Relaxed structures: ZrTe2

A second layer was laid on a sheet of ZrTe2, in different stackings. The atoms and the in-plane lattice relaxed, and the threefold axis kept the layers from sliding.

A sheet of ZrTe2, two layers, parallel, Te over Te, relaxed in PBE+D3(BJ) (VASP):
6
Lattice="3.8852 0 0 -1.9426 3.3647 0 0 0 23.9647" pbc="T T F"
Te 1.943 1.122 6.46
Zr 0 0 8.298
Te 0 2.243 10.119
Te 0 2.243 13.846
Zr 1.943 1.122 15.667
Te 0 0 17.505
